Orthorhombic HfTi3Zr4N2 from first principles

HfTi3Zr4N2 was built from Hf2Zr2N (P4/mmm) by replacing 75% of the Hf by Ti in an ordered pattern.

r2SCAN: meta-GGA DFT, gave the structure
HSE12: hybrid DFT, relaxed for itself
PBEsol: plane-wave DFT, relaxed for itself

Computing times, on virtual CPUs of a shared AMD EPYC server
Method | k-points | One run
r2SCAN | 7×7×7 | 87 s on 1 CPU
PBEsol | 7×7×7 | 48 s on 1 CPU
HSE12 | 7×7×7 | 60 s on 8 CPUs
One run is the wall time to compute the 10-atom cell from scratch, at fixed geometry with those k-points, plus any analysis of its bands, orbitals and charges, which differs between methods.

HSE12 tends to make a metal's bands too wide and its moments too large, so a GGA is often nearer to measurement. HSE12 is a refit of the screened hybrid HSE06, with more exact exchange. The density of states is a broadened average over interpolated bands, and can be 20% or more from the value at the Fermi level itself.

data_HfTi3Zr4N2
_symmetry_space_group_name_H-M 'Fmmm'
_symmetry_Int_Tables_number 69
_cell_length_a 8.343
_cell_length_b 8.742
_cell_length_c 9.293
_cell_angle_alpha 90
_cell_angle_beta 90
_cell_angle_gamma 90
loop_
_atom_site_label
_atom_site_fract_x
_atom_site_fract_y
_atom_site_fract_z
N1 0 0.2573 0
Zr1 0 0.25 0.25
Zr2 0.25 0 0.25
Ti1 0.25 0.25 0
Ti2 0 0 0.5
Hf1 0 0 0

At 0 K, r2SCAN finds no imaginary vibration at the zone centre. Its r2SCAN energy of mixing from Hf2Zr2N and Ti2Zr2N in the P4/mmm structure is +6 meV/atom.

Formation energy (eV/atom): r2SCAN gives −0.768, PBEsol gives −0.780
Volume per atom (Å³): r2SCAN gives 16.95, HSE12 gives 16.82, PBEsol gives 16.43
Bulk modulus (GPa): PBEsol gives 152
Density of states within 0.4 eV of E_F (states/eV per atom): r2SCAN gives 0.87, HSE12 gives 0.60, PBEsol gives 0.93
Shear modulus (GPa): PBEsol gives 77
Debye temperature from elasticity (K): PBEsol gives 426

It has no band gap in r2SCAN, and the states at the Fermi level are mainly Zr d and Ti d. It has none in HSE12 either.